Relaxed structures: PbCdSn2Te4

Films of PbCdSn2Te4 with (010) faces were cut to different thicknesses. Each has the bulk's composition, and bare surfaces. Indices refer to the conventional cell of the ordered crystal (C2/m). On the hexagonal axes of the simpler crystal in which Cd and Pb aren't told apart, (010) is of the type {11-20}. The in-plane lattice was held at the bulk's, and all atoms relaxed.

PbCdSn2Te4 (C2/m), relaxed in PBEsol:
{"group": "C2/m", "cell": {"a": 14.571, "b": 4.422, "c": 7.718, "beta": 100.06}, "sites": [["Cd", "2a", 0, 0, 0], ["Pb", "2d", 0, 0.5, 0.5], ["Sn", "4i", 0.2449, 0, 0.751], ["Te", "4i", 0.1185, 0.5, 0.8879], ["Te", "4i", 0.1283, 0, 0.3637]]}

PbCdSn2Te4 (C2/m), relaxed in r2SCAN+rVV10:
{"group": "C2/m", "cell": {"a": 14.667, "b": 4.475, "c": 7.749, "beta": 99.77}, "sites": [["Cd", "2a", 0, 0, 0], ["Pb", "2d", 0, 0.5, 0.5], ["Sn", "4i", 0.2466, 0, 0.7509], ["Te", "4i", 0.1188, 0.5, 0.8872], ["Te", "4i", 0.1281, 0, 0.364]]}

The (010) surface of PbCdSn2Te4 (C2/m), 4.4 Å film, relaxed in r2SCAN:
16
Lattice="7.801 0.0193 0 -2.5377 14.555 0 0 0 15.2108" pbc="T T F"
Te 6.379 2.196 6.101
Te -1.115 12.378 6.101
Pb 3.9 0.01 6.299
Sn 1.244 3.803 6.731
Sn 4.019 10.771 6.731
Te 4.199 5.696 6.862
Te 1.064 8.878 6.862
Cd 0 0 7.3
Cd -1.269 7.277 7.911
Te 2.333 1.6 8.349
Te 2.93 12.974 8.349
Sn 5.288 3.493 8.479
Sn -0.024 11.081 8.479
Pb 2.632 7.287 8.912
Te 0.153 5.101 9.11
Te 5.11 9.474 9.11

The (010) surface of PbCdSn2Te4 (C2/m), 4.4 Å film, relaxed in PBEsol:
16
Lattice="7.718 -0.0001 0 -2.5464 14.3467 0 0 0 15.2108" pbc="T T F"
Te 6.308 2.15 6.085
Te -1.137 12.197 6.085
Pb 3.859 0 6.295
Sn 1.261 3.797 6.745
Sn 3.91 10.549 6.745
Te 4.113 5.581 6.863
Te 1.058 8.766 6.863
Cd 0 0 7.251
Cd -1.273 7.173 7.96
Te 2.332 1.592 8.348
Te 2.84 12.754 8.348
Sn 5.183 3.376 8.465
Sn -0.012 10.971 8.465
Pb 2.586 7.173 8.916
Te 0.136 5.023 9.125
Te 5.035 9.323 9.125

The (010) surface of PbCdSn2Te4 (C2/m), 4.4 Å film, relaxed in r2SCAN+rVV10:
16
Lattice="7.749 0.0179 0 -2.523 14.4476 0 0 0 15.2108" pbc="T T F"
Te 6.331 2.19 6.088
Te -1.105 12.275 6.088
Pb 3.874 0.009 6.284
Sn 1.245 3.795 6.731
Sn 3.981 10.671 6.731
Te 4.166 5.654 6.866
Te 1.06 8.811 6.866
Cd 0 0 7.283
Cd -1.262 7.224 7.928
Te 2.322 1.588 8.345
Te 2.904 12.878 8.345
Sn 5.243 3.447 8.48
Sn -0.017 11.019 8.48
Pb 2.613 7.233 8.927
Te 0.156 5.052 9.122
Te 5.07 9.414 9.122

The (010) surface of PbCdSn2Te4 (C2/m), 6.6 Å film, relaxed in r2SCAN:
24
Lattice="7.801 0.0193 0 -2.5377 14.555 0 0 0 17.4217" pbc="T T F"
Te 4.383 5.693 6.422
Te 0.88 8.881 6.422
Sn 1.073 3.369 6.487
Sn 4.19 11.205 6.487
Pb 3.9 0.01 6.618
Te 6.596 1.703 6.582
Te -1.332 12.871 6.582
Cd -1.269 7.277 6.797
Cd 0 0 8.711
Te 2.728 1.944 8.711
Sn 5.286 3.9 8.711
Te 0.281 5.135 8.711
Pb 2.632 7.287 8.711
Te 4.982 9.44 8.711
Sn -0.023 10.675 8.711
Te 2.536 12.63 8.711
Cd -1.269 7.277 10.625
Pb 3.9 0.01 10.804
Te 6.596 1.703 10.839
Te -1.332 12.871 10.839
Sn 1.073 3.369 10.934
Sn 4.19 11.205 10.934
Te 4.383 5.693 11
Te 0.88 8.881 11

The (010) surface of PbCdSn2Te4 (C2/m), 6.6 Å film, relaxed in PBEsol:
24
Lattice="7.718 -0.0001 0 -2.5464 14.3467 0 0 0 17.4217" pbc="T T F"
Pb 3.859 0 6.54
Sn 1.178 3.358 6.5
Te 4.301 5.539 6.484
Te 0.87 8.808 6.484
Sn 3.993 10.988 6.5
Te 6.542 1.682 6.629
Te -1.371 12.664 6.629
Cd -1.273 7.173 6.925
Cd 0 0 8.711
Te 2.717 1.87 8.711
Sn 5.25 3.725 8.711
Te 0.268 5.07 8.711
Pb 2.586 7.173 8.711
Te 4.904 9.277 8.711
Sn -0.078 10.621 8.711
Te 2.455 12.476 8.711
Cd -1.273 7.173 10.497
Te 6.542 1.682 10.793
Te -1.371 12.664 10.793
Pb 3.859 0 10.882
Sn 1.178 3.358 10.921
Te 4.301 5.539 10.937
Te 0.87 8.808 10.937
Sn 3.993 10.988 10.921

The (010) surface of PbCdSn2Te4 (C2/m), 6.6 Å film, relaxed in r2SCAN+rVV10:
24
Lattice="7.749 0.0179 0 -2.523 14.4476 0 0 0 17.4217" pbc="T T F"
Te 4.34 5.629 6.436
Te 0.886 8.836 6.436
Sn 1.101 3.374 6.479
Sn 4.125 11.091 6.479
Pb 3.874 0.009 6.594
Te 6.557 1.707 6.596
Te -1.331 12.759 6.596
Cd -1.262 7.224 6.84
Cd 0 0 8.711
Te 2.701 1.919 8.711
Sn 5.25 3.836 8.711
Te 0.272 5.109 8.711
Pb 2.613 7.233 8.711
Te 4.954 9.357 8.711
Sn -0.024 10.63 8.711
Te 2.525 12.547 8.711
Cd -1.262 7.224 10.582
Pb 3.874 0.009 10.827
Te 6.557 1.707 10.825
Te -1.331 12.759 10.825
Sn 1.101 3.374 10.942
Sn 4.125 11.091 10.942
Te 4.34 5.629 10.986
Te 0.886 8.836 10.986

The (010) surface of PbCdSn2Te4 (C2/m), 8.8 Å film, relaxed in r2SCAN:
32
Lattice="7.801 0.0193 0 -2.5377 14.555 0 0 0 19.6325" pbc="T T F"
Te 6.446 2.049 6.081
Te -1.183 12.525 6.081
Te 4.26 5.742 6.168
Te 1.003 8.832 6.168
Pb 3.9 0.01 6.459
Sn 1.198 3.656 6.584
Sn 4.065 10.918 6.584
Cd -1.269 7.277 7.084
Cd 0 0 7.557
Sn 5.242 3.777 8.188
Sn 0.021 10.797 8.188
Pb 2.632 7.287 8.257
Te 2.357 1.671 8.478
Te 2.907 12.903 8.478
Te 0.08 5.286 8.728
Te 5.183 9.288 8.728
Te 6.452 2.01 10.905
Te -1.189 12.564 10.905
Te 4.175 5.626 11.155
Te 1.088 8.948 11.155
Pb 3.9 0.01 11.376
Sn 1.29 3.52 11.444
Sn 3.973 11.055 11.444
Cd -1.269 7.277 12.076
Cd 0 0 12.549
Sn 5.334 3.641 13.049
Sn -0.071 10.934 13.049
Pb 2.632 7.287 13.174
Te 2.272 1.555 13.465
Te 2.992 13.02 13.465
Te 0.086 5.247 13.552
Te 5.177 9.327 13.552

The (010) surface of PbCdSn2Te4 (C2/m), 8.8 Å film, relaxed in PBEsol:
32
Lattice="7.718 -0.0001 0 -2.5464 14.3467 0 0 0 19.6325" pbc="T T F"
Te 6.418 1.967 6.276
Te 4.141 5.599 6.283
Te 1.03 8.748 6.283
Te -1.246 12.379 6.276
Pb 3.859 0 6.581
Sn 1.226 3.706 6.723
Sn 3.946 10.64 6.723
Cd -1.273 7.173 7.149
Cd 0 0 7.81
Sn 5.133 3.675 8.333
Sn 0.038 10.671 8.333
Pb 2.586 7.173 8.393
Te 2.423 1.748 8.599
Te 2.749 12.598 8.599
Te 0.033 5.279 8.869
Te 5.138 9.067 8.869
Te 6.412 1.894 10.764
Te -1.24 12.452 10.764
Te 4.022 5.425 11.033
Te 1.15 8.922 11.033
Pb 3.859 0 11.24
Sn 1.312 3.498 11.3
Sn 3.86 10.849 11.3
Cd -1.273 7.173 11.822
Cd 0 0 12.484
Sn 5.219 3.467 12.909
Sn -0.048 10.88 12.909
Pb 2.586 7.173 13.052
Te 2.304 1.574 13.349
Te 2.868 12.772 13.349
Te 0.027 5.206 13.357
Te 5.145 9.141 13.357

The (010) surface of PbCdSn2Te4 (C2/m), 8.8 Å film, relaxed in r2SCAN+rVV10:
32
Lattice="7.749 0.0179 0 -2.523 14.4476 0 0 0 19.6325" pbc="T T F"
Te 6.441 1.998 6.218
Te 4.221 5.686 6.201
Te 1.005 8.779 6.201
Te -1.215 12.468 6.218
Pb 3.874 0.009 6.516
Sn 1.197 3.68 6.666
Sn 4.029 10.786 6.666
Cd -1.262 7.224 7.098
Cd 0 0 7.791
Sn 5.181 3.75 8.263
Pb 2.613 7.233 8.304
Sn 0.045 10.716 8.263
Te 2.41 1.723 8.547
Te 2.816 12.743 8.547
Te 0.06 5.293 8.817
Te 5.166 9.172 8.817
Te 6.428 1.948 10.815
Te -1.202 12.517 10.815
Te 4.078 5.519 11.085
Te 1.148 8.947 11.085
Pb 3.874 0.009 11.329
Sn 1.307 3.492 11.37
Sn 3.919 10.974 11.37
Cd -1.262 7.224 11.841
Cd 0 0 12.534
Sn 5.291 3.562 12.967
Sn -0.065 10.904 12.967
Pb 2.613 7.233 13.116
Te 2.267 1.555 13.432
Te 0.046 5.244 13.415
Te 5.18 9.222 13.415
Te 2.959 12.91 13.432

The (010) surface of PbCdSn2Te4 (C2/m), 11.1 Å film, relaxed in r2SCAN:
40
Lattice="7.801 0.0193 0 -2.5377 14.555 0 0 0 21.8434" pbc="T T F"
Pb 3.9 0.01 6.306
Te 4.388 5.666 6.293
Te 0.875 8.908 6.293
Te 6.663 1.739 6.532
Sn 1.169 3.473 6.51
Sn 4.094 11.101 6.51
Te -1.399 12.836 6.532
Cd -1.269 7.277 6.877
Te 2.748 1.82 8.432
Sn 5.283 3.759 8.432
Sn -0.02 10.815 8.432
Te 2.515 12.754 8.432
Pb 2.632 7.287 8.454
Cd 0 0 8.661
Te 0.209 5.226 8.696
Te 5.054 9.348 8.696
Pb 3.9 0.01 10.922
Te 6.675 1.696 10.922
Sn 1.201 3.506 10.922
Te 4.275 5.691 10.922
Cd -1.269 7.277 10.922
Te 0.989 8.883 10.922
Sn 4.062 11.068 10.922
Te -1.412 12.879 10.922
Te 0.209 5.226 13.147
Te 5.054 9.348 13.147
Cd 0 0 13.182
Te 2.748 1.82 13.411
Sn 5.283 3.759 13.412
Pb 2.632 7.287 13.39
Sn -0.02 10.815 13.412
Te 2.515 12.754 13.411
Cd -1.269 7.277 14.966
Te 6.663 1.739 15.311
Sn 1.169 3.473 15.334
Sn 4.094 11.101 15.334
Te -1.399 12.836 15.311
Pb 3.9 0.01 15.537
Te 4.388 5.666 15.55
Te 0.875 8.908 15.55

The (010) surface of PbCdSn2Te4 (C2/m), 11.1 Å film, relaxed in PBEsol:
40
Lattice="7.718 -0.0001 0 -2.5464 14.3467 0 0 0 21.8434" pbc="T T F"
Pb 3.859 0 6.395
Te 4.285 5.534 6.382
Te 0.887 8.812 6.382
Te 6.6 1.696 6.593
Sn 1.185 3.498 6.596
Sn 3.986 10.848 6.596
Te -1.428 12.65 6.593
Cd -1.273 7.173 6.947
Te 2.69 1.804 8.519
Sn 5.225 3.646 8.526
Pb 2.586 7.173 8.497
Sn -0.054 10.7 8.526
Te 2.481 12.542 8.519
Cd 0 0 8.697
Te 0.149 5.213 8.77
Te 5.023 9.133 8.77
Pb 3.859 0 10.922
Te 6.608 1.675 10.922
Sn 1.287 3.498 10.922
Te 4.154 5.52 10.922
Cd -1.273 7.173 10.922
Te 1.017 8.826 10.922
Sn 3.885 10.848 10.922
Te -1.437 12.672 10.922
Cd 0 0 13.146
Te 0.149 5.213 13.074
Te 5.023 9.133 13.074
Te 2.69 1.804 13.324
Sn 5.225 3.646 13.318
Pb 2.586 7.173 13.347
Sn -0.054 10.7 13.318
Te 2.481 12.542 13.324
Cd -1.273 7.173 14.897
Te 6.6 1.696 15.25
Sn 1.185 3.498 15.248
Sn 3.986 10.848 15.248
Te -1.428 12.65 15.25
Pb 3.859 0 15.448
Te 4.285 5.534 15.461
Te 0.887 8.812 15.461

The (010) surface of PbCdSn2Te4 (C2/m), 11.1 Å film, relaxed in r2SCAN+rVV10:
40
Lattice="7.749 0.0179 0 -2.523 14.4476 0 0 0 21.8434" pbc="T T F"
Pb 3.874 0.009 6.321
Te 4.343 5.609 6.322
Te 0.883 8.856 6.322
Sn 1.167 3.485 6.532
Sn 4.059 10.981 6.532
Te 6.621 1.73 6.553
Te -1.395 12.736 6.553
Cd -1.262 7.224 6.912
Te 2.714 1.808 8.454
Sn 5.243 3.716 8.469
Pb 2.613 7.233 8.474
Sn -0.017 10.75 8.469
Te 2.512 12.658 8.454
Cd 0 0 8.679
Te 0.189 5.211 8.734
Te 5.037 9.255 8.734
Pb 3.874 0.009 10.922
Te 6.627 1.695 10.922
Sn 1.238 3.49 10.922
Te 4.215 5.617 10.922
Cd -1.262 7.224 10.922
Te 1.011 8.849 10.922
Sn 3.988 10.976 10.922
Te -1.401 12.77 10.922
Te 0.189 5.211 13.109
Te 5.037 9.255 13.109
Cd 0 0 13.164
Te 2.714 1.808 13.389
Sn 5.243 3.716 13.375
Pb 2.613 7.233 13.369
Sn -0.017 10.75 13.375
Te 2.512 12.658 13.389
Cd -1.262 7.224 14.932
Te 6.621 1.73 15.291
Sn 1.167 3.485 15.311
Sn 4.059 10.981 15.311
Te -1.395 12.736 15.291
Pb 3.874 0.009 15.523
Te 4.343 5.609 15.521
Te 0.883 8.856 15.521
